Relaxed structures: MgSc2Pd3

Films of MgSc2Pd3 were cut with (110) or (101) faces. Each has the bulk's composition, and bare surfaces. Indices refer to the conventional cell of the ordered crystal (P4/mmm). On the cubic axes of the simpler crystal in which Mg and Sc aren't told apart, (110) is of the type {110} and (101) is of the type {310}. The in-plane lattice was held at the bulk's, and all atoms relaxed.

MgSc2Pd3 (P4/mmm), relaxed in r2SCAN:
{"group": "P4/mmm", "cell": {"a": 3.306, "c": 9.447}, "sites": [["Mg", "1a", 0, 0, 0], ["Pd", "1d", 0.5, 0.5, 0.5], ["Pd", "2h", 0.5, 0.5, 0.1629], ["Sc", "2g", 0, 0, 0.3279]]}

MgSc2Pd3 (P4/mmm), relaxed in r2SCAN+rVV10:
{"group": "P4/mmm", "cell": {"a": 3.291, "c": 9.423}, "sites": [["Mg", "1a", 0, 0, 0], ["Pd", "1d", 0.5, 0.5, 0.5], ["Pd", "2h", 0.5, 0.5, 0.1626], ["Sc", "2g", 0, 0, 0.3278]]}

The (110) surface of MgSc2Pd3 (P4/mmm), 9.3 Å film, relaxed in r2SCAN:
24
Lattice="9.4544 0 0 0 4.674 0 0 0 19.9647" pbc="T T F"
Mg 0 2.337 6.463
Sc 3.103 2.337 6.457
Sc 6.351 2.337 6.457
Pd 1.516 0 6.712
Pd 4.727 0 6.698
Pd 7.938 0 6.712
Pd 4.727 2.337 8.745
Sc 3.101 0 8.834
Sc 6.353 0 8.834
Pd 1.557 2.337 8.775
Pd 7.897 2.337 8.775
Mg 0 0 8.904
Mg 0 2.337 11.06
Sc 3.101 2.337 11.13
Sc 6.353 2.337 11.13
Pd 1.557 0 11.19
Pd 4.727 0 11.219
Pd 7.897 0 11.19
Pd 1.516 2.337 13.253
Pd 4.727 2.337 13.267
Pd 7.938 2.337 13.253
Mg 0 0 13.502
Sc 3.103 0 13.508
Sc 6.351 0 13.508

The (110) surface of MgSc2Pd3 (P4/mmm), 9.3 Å film, relaxed in PBEsol:
24
Lattice="9.3772 0 0 0 4.6432 0 0 0 19.9647" pbc="T T F"
Mg 0 2.322 6.444
Sc 3.08 2.322 6.476
Sc 6.297 2.322 6.476
Pd 1.513 0 6.731
Pd 4.689 0 6.723
Pd 7.864 0 6.731
Pd 4.689 2.322 8.741
Pd 1.549 2.322 8.765
Pd 7.828 2.322 8.765
Mg 0 0 8.917
Sc 3.077 0 8.852
Sc 6.301 0 8.852
Mg 0 2.322 11.048
Sc 3.077 2.322 11.113
Sc 6.301 2.322 11.113
Pd 1.549 0 11.2
Pd 4.689 0 11.223
Pd 7.828 0 11.2
Pd 1.513 2.322 13.234
Pd 4.689 2.322 13.241
Pd 7.864 2.322 13.234
Mg 0 0 13.521
Sc 3.08 0 13.488
Sc 6.297 0 13.488

The (110) surface of MgSc2Pd3 (P4/mmm), 9.3 Å film, relaxed in r2SCAN+rVV10:
24
Lattice="9.425 0 0 0 4.6535 0 0 0 19.9647" pbc="T T F"
Mg 0 2.327 6.45
Sc 3.093 2.327 6.457
Sc 6.332 2.327 6.457
Pd 1.507 0 6.725
Pd 4.712 0 6.711
Pd 7.918 0 6.725
Sc 3.091 0 8.842
Sc 6.334 0 8.842
Pd 1.547 2.327 8.773
Pd 4.712 2.327 8.752
Pd 7.878 2.327 8.773
Mg 0 0 8.914
Mg 0 2.327 11.051
Sc 3.091 2.327 11.123
Sc 6.334 2.327 11.123
Pd 1.547 0 11.192
Pd 4.712 0 11.213
Pd 7.878 0 11.192
Pd 1.507 2.327 13.24
Pd 7.918 2.327 13.24
Pd 4.712 2.327 13.254
Mg 0 0 13.515
Sc 3.093 0 13.508
Sc 6.332 0 13.508

The (101) surface of MgSc2Pd3 (P4/mmm), 9.3 Å film, relaxed in r2SCAN:
18
Lattice="10.0154 0 0 0 3.305 0 0 0 21.2785" pbc="T T F"
Sc 5.709 0 6.653
Pd 1.134 1.652 6.682
Mg 8.983 0 7.319
Pd 3.954 1.652 7.712
Pd 6.965 1.652 8.392
Sc 1.843 0 8.538
Pd 9.765 1.652 9.483
Sc 4.947 0 9.711
Mg 7.828 0 10.639
Pd 2.82 1.652 10.639
Sc 0.694 0 11.568
Pd 5.891 1.652 11.796
Sc 3.798 0 12.741
Pd 8.692 1.652 12.886
Pd 1.686 1.652 13.566
Mg 6.673 0 13.96
Sc 9.948 0 14.626
Pd 4.507 1.652 14.596

The (101) surface of MgSc2Pd3 (P4/mmm), 9.3 Å film, relaxed in PBEsol:
18
Lattice="9.9354 0 0 0 3.2832 0 0 0 21.2785" pbc="T T F"
Sc 5.678 0 6.678
Pd 1.157 1.642 6.714
Mg 8.923 0 7.321
Pd 3.931 1.642 7.732
Pd 6.905 1.642 8.424
Sc 1.832 0 8.563
Pd 9.691 1.642 9.489
Sc 4.911 0 9.715
Mg 7.766 0 10.639
Pd 2.798 1.642 10.639
Sc 0.685 0 11.563
Pd 5.84 1.642 11.789
Sc 3.764 0 12.716
Pd 8.626 1.642 12.855
Pd 1.665 1.642 13.547
Mg 6.609 0 13.957
Sc 9.853 0 14.601
Pd 4.439 1.642 14.565

The (101) surface of MgSc2Pd3 (P4/mmm), 9.3 Å film, relaxed in r2SCAN+rVV10:
18
Lattice="9.9829 0 0 0 3.2905 0 0 0 21.2785" pbc="T T F"
Sc 5.69 0 6.657
Pd 1.136 1.645 6.693
Mg 8.951 0 7.317
Pd 3.936 1.645 7.723
Pd 6.941 1.645 8.409
Sc 1.833 0 8.55
Pd 9.727 1.645 9.484
Sc 4.934 0 9.713
Mg 7.803 0 10.639
Pd 2.811 1.645 10.639
Sc 0.689 0 11.565
Pd 5.878 1.645 11.794
Sc 3.79 0 12.728
Pd 8.665 1.645 12.869
Pd 1.686 1.645 13.556
Mg 6.654 0 13.962
Sc 9.915 0 14.621
Pd 4.486 1.645 14.585
